Monoclinic Cs2AcLaSeS3 from first principles

Cs2AcLaSeS3 was built from Cs2AcLaS4 (P2/m) by replacing 25% of the S by Se in an ordered pattern.

Method
Structure relaxed by HSE06 in our DFT code. Relaxed separately: r2SCAN (our DFT code), the machine-learned potential PET-MAD-S 1.6 and TM (VASP).

Computing times, on virtual CPUs of a shared AMD EPYC server
Method | k-points | One run
HSE06 (our DFT code) | 4×6×3 | 2.1 min on 4 CPUs
r2SCAN (our DFT code) | 4×6×3 | 1.8 min on 1 CPU
TM (VASP) | 4×6×3 | not given
B3PW91 (VASP) | 2×3×2 | not given
PET-MAD-S 1.6 | n/a | under 1 s on 1 CPU
One run is the wall time to compute the 8-atom cell from scratch, at fixed geometry with those k-points, plus any analysis of its bands, orbitals and charges, which differs between methods.

Spin-orbit coupling is left out of the properties listed below, though the crystal holds Ac. The formation energy's elemental references include the S8 molecule. TM is Tao and Mo's meta-GGA, which comes from an expansion of the density matrix. TM typically makes a semiconductor's gap 1.0 eV too narrow.

Properties
Property | Method and value
Band gap (eV) | HSE06 gives 3.28, r2SCAN gives 2.80, TM gives 2.34
Formation energy (eV/atom) | HSE06 gives −2.057, r2SCAN gives −2.170, PET-MAD-S 1.6 gives −2.184
Volume per atom (Å³) | HSE06 gives 34.82, r2SCAN gives 34.99, PET-MAD-S 1.6 gives 34.30, TM gives 34.08
Bulk modulus (GPa) | PET-MAD-S 1.6 gives 38
Harmonic-mean hole mass (m_e) | TM gives 0.83
Shear modulus (GPa) | PET-MAD-S 1.6 gives 24
Debye temperature from elasticity (K) | PET-MAD-S 1.6 gives 227

In HSE06 the gap is nearly direct.

Stability
At 0 K, HSE06 finds no imaginary vibration at the zone centre.

Structure
Monoclinic, Pm (No. 6), with a = 7.692 Å, b = 4.442 Å, c = 8.555 Å, β = 107.6°
Se 1a (0.228, 0, 0.700)
S 1a (0.778, 0, 0.312), 1b (0.262, 1/2, 0.310), 1b (0.735, 1/2, 0.683)
Cs 1a (0.994, 0, 0.000), 1b (0.507, 1/2, 0.004)
La 1b (0.995, 1/2, 0.495)
Ac 1a (0.502, 0, 0.496)

La has 4 S at 2.92 to 2.94 and 2 Se at 3.05 Å; Ac has 5 S at 3.00 to 3.01 and 1 Se at 3.12 Å.